Relaxed structures: IrO2

Biaxial strain was applied to IrO2 in the (110) plane. Positive strain is tensile. The atoms and the rest of the lattice relaxed, so that the only stress is the imposed one.

IrO2 (P42/mnm), -1.2% biaxial strain in the (110) plane, relaxed in r2SCAN:
{"group": "Cmmm", "cell": {"a": 6.27, "b": 6.388, "c": 3.124}, "sites": [["Ir", "2a", 0, 0, 0], ["Ir", "2c", 0, 0.5, 0.5], ["O", "4h", 0.1919, 0, 0.5], ["O", "4i", 0, 0.3075, 0]]}

IrO2 (P42/mnm), -1.2% biaxial strain in the (110) plane, relaxed in PBEsol:
{"group": "Cmmm", "cell": {"a": 6.248, "b": 6.366, "c": 3.116}, "sites": [["Ir", "2a", 0, 0, 0], ["Ir", "2c", 0, 0.5, 0.5], ["O", "4h", 0.1916, 0, 0.5], ["O", "4i", 0, 0.3076, 0]]}

IrO2 (P42/mnm), -2.4% biaxial strain in the (110) plane, relaxed in r2SCAN:
{"group": "Cmmm", "cell": {"a": 6.194, "b": 6.435, "c": 3.086}, "sites": [["Ir", "2a", 0, 0, 0], ["Ir", "2c", 0, 0.5, 0.5], ["O", "4h", 0.1924, 0, 0.5], ["O", "4i", 0, 0.3062, 0]]}

IrO2 (P42/mnm), -2.4% biaxial strain in the (110) plane, relaxed in PBEsol:
{"group": "Cmmm", "cell": {"a": 6.172, "b": 6.412, "c": 3.078}, "sites": [["Ir", "2a", 0, 0, 0], ["Ir", "2c", 0, 0.5, 0.5], ["O", "4h", 0.1921, 0, 0.5], ["O", "4i", 0, 0.3063, 0]]}

IrO2 (P42/mnm), -3.6% biaxial strain in the (110) plane, relaxed in r2SCAN:
{"group": "Cmmm", "cell": {"a": 6.117, "b": 6.485, "c": 3.048}, "sites": [["Ir", "2a", 0, 0, 0], ["Ir", "2c", 0, 0.5, 0.5], ["O", "4h", 0.1929, 0, 0.5], ["O", "4i", 0, 0.3048, 0]]}

IrO2 (P42/mnm), -3.6% biaxial strain in the (110) plane, relaxed in PBEsol:
{"group": "Cmmm", "cell": {"a": 6.096, "b": 6.462, "c": 3.04}, "sites": [["Ir", "2a", 0, 0, 0], ["Ir", "2c", 0, 0.5, 0.5], ["O", "4h", 0.1926, 0, 0.5], ["O", "4i", 0, 0.3048, 0]]}

IrO2 (P42/mnm), -3.6% biaxial strain in the (110) plane, other dimensions held, relaxed in r2SCAN:
{"group": "Cmmm", "cell": {"a": 6.117, "b": 6.346, "c": 3.048}, "sites": [["Ir", "2a", 0, 0, 0], ["Ir", "2c", 0, 0.5, 0.5], ["O", "4h", 0.1925, 0, 0.5], ["O", "4i", 0, 0.3057, 0]]}

IrO2 (P42/mnm), -3.6% biaxial strain in the (110) plane, other dimensions held, relaxed in PBEsol:
{"group": "Cmmm", "cell": {"a": 6.096, "b": 6.324, "c": 3.04}, "sites": [["Ir", "2a", 0, 0, 0], ["Ir", "2c", 0, 0.5, 0.5], ["O", "4h", 0.1923, 0, 0.5], ["O", "4i", 0, 0.3058, 0]]}
